Relaxed structures: Si4Ge3Sn

In Si4Ge3Sn, one Si atom in 16 (next to 4 Si) was replaced by B or Sb. All runs used one cell of 32 atoms, in which the atoms and the lattice relaxed.

B substituting for Si (next to 4 Si) in Si4Ge3Sn (P3m1), 1 in 16, relaxed in PBEsol (GPAW):
{"group": "P3m1", "cell": {"a": 7.881, "c": 13.113}, "sites": [["B", "1a", 0, 0, 0.6454], ["Ge", "1b", "1/3", "2/3", 0.1031], ["Ge", "1b", "1/3", "2/3", 0.4112], ["Ge", "1c", "2/3", "1/3", 0.1683], ["Ge", "3d", 0.1665, 0.3329, 0.168], ["Ge", "3d", 0.3308, 0.1654, 0.4148], ["Ge", "3d", 0.332, 0.166, 0.1014], ["Si", "1a", 0, 0, 0.8023], ["Si", "1b", "1/3", "2/3", 0.5945], ["Si", "1c", "2/3", "1/3", 0.3553], ["Si", "3d", 0.1661, 0.3322, 0.3514], ["Si", "3d", 0.302, 0.151, 0.5983], ["Si", "3d", 0.5007, 0.0014, 0.824], ["Si", "3d", 0.5016, 0.0032, 0.6451], ["Sn", "1b", "1/3", "2/3", 0.905], ["Sn", "3d", 0.3226, 0.1613, 0.9019]]}

Sb substituting for Si (next to 4 Si) in Si4Ge3Sn (P3m1), 1 in 16, relaxed in PBEsol (GPAW):
{"group": "P3m1", "cell": {"a": 8.069, "c": 13.149}, "sites": [["Ge", "1b", "1/3", "2/3", 0.1042], ["Ge", "1b", "1/3", "2/3", 0.4082], ["Ge", "1c", "2/3", "1/3", 0.1661], ["Ge", "3d", 0.1668, 0.3337, 0.1663], ["Ge", "3d", 0.3338, 0.1669, 0.1053], ["Ge", "3d", 0.3345, 0.1672, 0.4054], ["Sb", "1a", 0, 0, 0.6459], ["Si", "1a", 0, 0, 0.842], ["Si", "1b", "1/3", "2/3", 0.5917], ["Si", "1c", "2/3", "1/3", 0.3489], ["Si", "3d", 0.0007, 0.5004, 0.8274], ["Si", "3d", 0.0017, 0.5008, 0.648], ["Si", "3d", 0.1672, 0.3344, 0.351], ["Si", "3d", 0.3595, 0.1798, 0.5877], ["Sn", "1b", "1/3", "2/3", 0.9035], ["Sn", "3d", 0.3394, 0.1697, 0.9053]]}
